Crystal record: V3Pd12Cu8P6 (Fm-3m)

The starting structure is that of Mn3Pd20P6 (Fm-3m), with Mn replaced by V, and the Pd on one of its sites replaced by Cu.

VASP relaxed the atoms and the lattice in PBE, with PBE PAW potentials (P, V_pv, Cu, Pd), a 520 eV cutoff, Gaussian smearing of 0.1 eV and 4×4×4 k-points along the computed cell's own vectors. The spins are collinear and spin–orbit coupling is left out, so no moment has an orbital part. An atom's moment is the part within a sphere round it, so the atoms' moments needn't add up to the cell's. In a test, such moments on V to Ni lay typically 0.2 to 0.4 μB from measured ordered moments. In a test, a search of spin orders like the one below ended with antiparallel spins for three in four known antiferromagnets, and with parallel ones for seven in eight ferromagnets.

Computing times, on virtual CPUs of a shared Intel Xeon server
Method | k-points | Work | Runs | Total CPU time
PBE (VASP) | 4×4×4 | 1 cell of 29 atoms, relaxed | 6 | 4.2 h
A total includes any relaxation, mostly from another method's geometry, and further runs for band edges, spin states, other properties or references, whose cells and meshes can differ.

A machine-learned potential finds that the relaxed structure, once disturbed, distorts and gains about 18 meV per atom or more. The PBE formation energy is against the pure elements, each relaxed by the same method, and has no fitted corrections. In a test on known compounds, such values lay typically 0.05 eV per atom from measured enthalpies, and over 0.18 in one case of ten. It doesn't show whether the crystal is stable against other compounds.

The crystal is cubic (Fm-3m). Its 29-atom cell in fractional coordinates:
a, b, c = 8.417, 8.417, 8.417 Å; α, β, γ = 60°, 60°, 60°
P 0.7284 0.7284 0.2716
P 0.2716 0.2716 0.7284
P 0.2716 0.7284 0.7284
P 0.7284 0.2716 0.7284
P 0.2716 0.7284 0.2716
P 0.7284 0.2716 0.2716
V 0.25 0.25 0.25
V 0.75 0.75 0.75
V 0 0 0
Cu 0.6192 0.6192 0.6192
Cu 0.3808 0.8577 0.3808
Cu 0.6192 0.6192 0.1423
Cu 0.1423 0.6192 0.6192
Cu 0.3808 0.3808 0.3808
Cu 0.8577 0.3808 0.3808
Cu 0.3808 0.3808 0.8577
Cu 0.6192 0.1423 0.6192
Pd 0.6575 0.3425 0
Pd 0 0.3425 0.6575
Pd 0.6575 0 0
Pd 0 0 0.6575
Pd 0 0.3425 0
Pd 0.6575 0 0.3425
Pd 0.3425 0 0
Pd 0 0.6575 0
Pd 0.3425 0 0.6575
Pd 0 0.6575 0.3425
Pd 0.3425 0.6575 0
Pd 0 0 0.3425

Spin moments in μB, in the same order of atoms:
PBE: −0.01 −0.01 −0.01 −0.01 −0.01 −0.01 2.46 −2.49 2.05 −0.02 0.02 −0.02 −0.02 0.02 0.02 0.02 −0.02 0.00 0.00 0.00 0.00 0.00 0.00 0.00 0.00 0.00 0.00 0.00 0.00

Net spin moment of the 29-atom cell: PBE gives 2.17 μB
Formation energy: PBE gives −0.152 eV/atom
Volume: PBE gives 14.54 Å³ per atom

In PBE the state given has antiparallel spins that don't cancel, and no gap or one of under 0.1 eV. Its spins started with sizes of 2.5 μB on V. The crystal was first relaxed from a start with parallel spins, and two other patterns of signs were then tried at that geometry. The lower lay 82 meV per atom of V below the first state, so it was relaxed in its turn and is the one given. The first had parallel spins, with a net moment of 7.65 μB for this cell. An order that wasn't tried may lie lower. The relaxation kept the symmetry of the atoms and their starting spins. Any distortions of under 0.02 Å were then averaged out.